Relaxed structures: NiAgCu2In2

In NiAgCu2In2, every Cu atom was replaced by Pd or Au. Each began in the structure of NiAgCu2In2, and the atoms and the lattice relaxed within its symmetry.

NiAgCu2In2 (P3m1), relaxed in PBEsol (our DFT code):
{"group": "P3m1", "cell": {"a": 4.388, "c": 5.42}, "sites": [["Ag", "1a", 0, 0, 0.0086], ["Cu", "1a", 0, 0, 0.5136], ["Cu", "1c", "2/3", "1/3", 0.1899], ["In", "1b", "1/3", "2/3", 0.2982], ["In", "1c", "2/3", "1/3", 0.7], ["Ni", "1b", "1/3", "2/3", 0.7898]]}

NiAgCu2In2 (P3m1), relaxed in BLYP (VASP):
{"group": "P3m1", "cell": {"a": 4.576, "c": 5.698}, "sites": [["Ag", "1a", 0, 0, 0.0118], ["Cu", "1a", 0, 0, 0.5206], ["Cu", "1c", "2/3", "1/3", 0.2037], ["In", "1b", "1/3", "2/3", 0.2872], ["In", "1c", "2/3", "1/3", 0.7122], ["Ni", "1b", "1/3", "2/3", 0.7646]]}

NiAgCu2In2 (P3m1), relaxed in rMS-RPBEl (VASP):
{"group": "P3m1", "cell": {"a": 4.422, "c": 5.459}, "sites": [["Ag", "1a", 0, 0, 0.0084], ["Cu", "1a", 0, 0, 0.514], ["Cu", "1c", "2/3", "1/3", 0.1883], ["In", "1b", "1/3", "2/3", 0.2992], ["In", "1c", "2/3", "1/3", 0.6988], ["Ni", "1b", "1/3", "2/3", 0.7914]]}

NiAgCu2In2 (P3m1), relaxed in HSE06 (our DFT code) (doubtful: differences from other cells or methods may come from unequal k-meshes, smearings or other settings):
{"group": "P3m1", "cell": {"a": 4.46, "c": 5.433}, "sites": [["Ag", "1a", 0, 0, 0.0061], ["Cu", "1a", 0, 0, 0.5103], ["Cu", "1c", "2/3", "1/3", 0.194], ["In", "1b", "1/3", "2/3", 0.2983], ["In", "1c", "2/3", "1/3", 0.7024], ["Ni", "1b", "1/3", "2/3", 0.7889]]}

NiAgCu2In2 (P3m1), relaxed in WC (SIESTA):
{"group": "P3m1", "cell": {"a": 4.411, "c": 5.442}, "sites": [["Ag", "1a", 0, 0, 0.0084], ["Cu", "1a", 0, 0, 0.5135], ["Cu", "1c", "2/3", "1/3", 0.188], ["In", "1b", "1/3", "2/3", 0.2987], ["In", "1c", "2/3", "1/3", 0.6993], ["Ni", "1b", "1/3", "2/3", 0.7921]]}

NiAgPd2In2 (P3m1), relaxed in BLYP (VASP):
{"group": "P3m1", "cell": {"a": 4.638, "c": 5.789}, "sites": [["Ag", "1a", 0, 0, 0.9922], ["In", "1b", "1/3", "2/3", 0.3033], ["In", "1c", "2/3", "1/3", 0.7101], ["Ni", "1b", "1/3", "2/3", 0.7867], ["Pd", "1a", 0, 0, 0.5028], ["Pd", "1c", "2/3", "1/3", 0.2049]]}

NiAgPd2In2 (P3m1), relaxed in rMS-RPBEl (VASP):
{"group": "P3m1", "cell": {"a": 4.496, "c": 5.569}, "sites": [["Ag", "1a", 0, 0, 0.9906], ["In", "1b", "1/3", "2/3", 0.3107], ["In", "1c", "2/3", "1/3", 0.6987], ["Ni", "1b", "1/3", "2/3", 0.8093], ["Pd", "1a", 0, 0, 0.4989], ["Pd", "1c", "2/3", "1/3", 0.1919]]}

NiAgPd2In2 (P3m1), relaxed in HSEsol (our DFT code):
{"group": "P3m1", "cell": {"a": 4.447, "c": 5.51}, "sites": [["Ag", "1a", 0, 0, 0.9912], ["In", "1b", "1/3", "2/3", 0.3104], ["In", "1c", "2/3", "1/3", 0.7001], ["Ni", "1b", "1/3", "2/3", 0.8057], ["Pd", "1a", 0, 0, 0.4994], ["Pd", "1c", "2/3", "1/3", 0.1932]]}

NiAgPd2In2 (P3m1), relaxed in HSE06 (our DFT code):
{"group": "P3m1", "cell": {"a": 4.499, "c": 5.579}, "sites": [["Ag", "1a", 0, 0, 0.9915], ["In", "1b", "1/3", "2/3", 0.3102], ["In", "1c", "2/3", "1/3", 0.7004], ["Ni", "1b", "1/3", "2/3", 0.8039], ["Pd", "1a", 0, 0, 0.4998], ["Pd", "1c", "2/3", "1/3", 0.1941]]}

NiAgPd2In2 (P3m1), relaxed in WC (SIESTA):
{"group": "P3m1", "cell": {"a": 4.485, "c": 5.551}, "sites": [["Ag", "1a", 0, 0, 0.991], ["In", "1b", "1/3", "2/3", 0.309], ["In", "1c", "2/3", "1/3", 0.6997], ["Ni", "1b", "1/3", "2/3", 0.8103], ["Pd", "1a", 0, 0, 0.499], ["Pd", "1c", "2/3", "1/3", 0.191]]}

NiAgAu2In2 (P3m1), unstable to distortion according to a learned potential, relaxed in PBEsol (our DFT code):
{"group": "P3m1", "cell": {"a": 4.565, "c": 5.738}, "sites": [["Ag", "1a", 0, 0, 0.0037], ["Au", "1a", 0, 0, 0.5224], ["Au", "1c", "2/3", "1/3", 0.1999], ["In", "1b", "1/3", "2/3", 0.2919], ["In", "1c", "2/3", "1/3", 0.7193], ["Ni", "1b", "1/3", "2/3", 0.7628]]}

NiAgAu2In2 (P3m1), unstable to distortion according to a learned potential, relaxed in rMS-RPBEl (VASP):
{"group": "P3m1", "cell": {"a": 4.589, "c": 5.786}, "sites": [["Ag", "1a", 0, 0, 0.0048], ["Au", "1a", 0, 0, 0.5245], ["Au", "1c", "2/3", "1/3", 0.194], ["In", "1b", "1/3", "2/3", 0.2964], ["In", "1c", "2/3", "1/3", 0.7147], ["Ni", "1b", "1/3", "2/3", 0.7656]]}

NiAgAu2In2 (P3m1), unstable to distortion according to a learned potential, relaxed in HSEsol (our DFT code):
{"group": "P3m1", "cell": {"a": 4.552, "c": 5.716}, "sites": [["Ag", "1a", 0, 0, 0.0002], ["Au", "1a", 0, 0, 0.5166], ["Au", "1c", "2/3", "1/3", 0.207], ["In", "1b", "1/3", "2/3", 0.2935], ["In", "1c", "2/3", "1/3", 0.7236], ["Ni", "1b", "1/3", "2/3", 0.7591]]}

NiAgAu2In2 (P3m1), unstable to distortion according to a learned potential, relaxed in HSE06 (our DFT code):
{"group": "P3m1", "cell": {"a": 4.595, "c": 5.841}, "sites": [["Ag", "1a", 0, 0, 0.0016], ["Au", "1a", 0, 0, 0.5206], ["Au", "1c", "2/3", "1/3", 0.2024], ["In", "1b", "1/3", "2/3", 0.2983], ["In", "1c", "2/3", "1/3", 0.7224], ["Ni", "1b", "1/3", "2/3", 0.7546]]}

NiAgAu2In2 (P3m1), unstable to distortion according to a learned potential, relaxed in WC (SIESTA):
{"group": "P3m1", "cell": {"a": 4.592, "c": 5.751}, "sites": [["Ag", "1a", 0, 0, 0.0018], ["Au", "1a", 0, 0, 0.5189], ["Au", "1c", "2/3", "1/3", 0.1989], ["In", "1b", "1/3", "2/3", 0.2944], ["In", "1c", "2/3", "1/3", 0.7171], ["Ni", "1b", "1/3", "2/3", 0.7689]]}

NiAgPd2In2 (P3m1), held on the lattice of NiAgCu2In2, relaxed in r2SCAN (our DFT code):
{"group": "P3m1", "cell": {"a": 4.413, "c": 5.457}, "sites": [["Ag", "1a", 0, 0, 0.9905], ["In", "1b", "1/3", "2/3", 0.3128], ["In", "1c", "2/3", "1/3", 0.6969], ["Ni", "1b", "1/3", "2/3", 0.8123], ["Pd", "1a", 0, 0, 0.499], ["Pd", "1c", "2/3", "1/3", 0.1885]]}

NiAgPd2In2 (P3m1), held on the lattice of NiAgCu2In2, relaxed in PBEsol (our DFT code):
{"group": "P3m1", "cell": {"a": 4.388, "c": 5.42}, "sites": [["Ag", "1a", 0, 0, 0.9903], ["In", "1b", "1/3", "2/3", 0.3119], ["In", "1c", "2/3", "1/3", 0.6976], ["Ni", "1b", "1/3", "2/3", 0.8125], ["Pd", "1a", 0, 0, 0.4982], ["Pd", "1c", "2/3", "1/3", 0.1895]]}

NiAgPd2In2 (P3m1), held on the lattice of NiAgCu2In2, relaxed in BLYP (VASP):
{"group": "P3m1", "cell": {"a": 4.574, "c": 5.712}, "sites": [["Ag", "1a", 0, 0, 0.9913], ["In", "1b", "1/3", "2/3", 0.3053], ["In", "1c", "2/3", "1/3", 0.7068], ["Ni", "1b", "1/3", "2/3", 0.7949], ["Pd", "1a", 0, 0, 0.5015], ["Pd", "1c", "2/3", "1/3", 0.2002]]}

NiAgPd2In2 (P3m1), held on the lattice of NiAgCu2In2, relaxed in rMS-RPBEl (VASP):
{"group": "P3m1", "cell": {"a": 4.425, "c": 5.454}, "sites": [["Ag", "1a", 0, 0, 0.9905], ["In", "1b", "1/3", "2/3", 0.3119], ["In", "1c", "2/3", "1/3", 0.6973], ["Ni", "1b", "1/3", "2/3", 0.8123], ["Pd", "1a", 0, 0, 0.4982], ["Pd", "1c", "2/3", "1/3", 0.1897]]}

NiAgPd2In2 (P3m1), held on the lattice of NiAgCu2In2, relaxed in HSEsol (our DFT code) (doubtful: differences from other cells or methods may come from unequal k-meshes, smearings or other settings):
{"group": "P3m1", "cell": {"a": 4.402, "c": 5.357}, "sites": [["Ag", "1a", 0, 0, 0.9913], ["In", "1b", "1/3", "2/3", 0.3117], ["In", "1c", "2/3", "1/3", 0.6975], ["Ni", "1b", "1/3", "2/3", 0.8106], ["Pd", "1a", 0, 0, 0.4983], ["Pd", "1c", "2/3", "1/3", 0.1906]]}

NiAgPd2In2 (P3m1), held on the lattice of NiAgCu2In2, relaxed in HSE06 (our DFT code) (doubtful: differences from other cells or methods may come from unequal k-meshes, smearings or other settings):
{"group": "P3m1", "cell": {"a": 4.46, "c": 5.434}, "sites": [["Ag", "1a", 0, 0, 0.9916], ["In", "1b", "1/3", "2/3", 0.3114], ["In", "1c", "2/3", "1/3", 0.6978], ["Ni", "1b", "1/3", "2/3", 0.8093], ["Pd", "1a", 0, 0, 0.4987], ["Pd", "1c", "2/3", "1/3", 0.1912]]}

NiAgPd2In2 (P3m1), held on the lattice of NiAgCu2In2, relaxed in WC (SIESTA):
{"group": "P3m1", "cell": {"a": 4.41, "c": 5.443}, "sites": [["Ag", "1a", 0, 0, 0.9907], ["In", "1b", "1/3", "2/3", 0.3114], ["In", "1c", "2/3", "1/3", 0.6976], ["Ni", "1b", "1/3", "2/3", 0.8133], ["Pd", "1a", 0, 0, 0.4984], ["Pd", "1c", "2/3", "1/3", 0.1886]]}
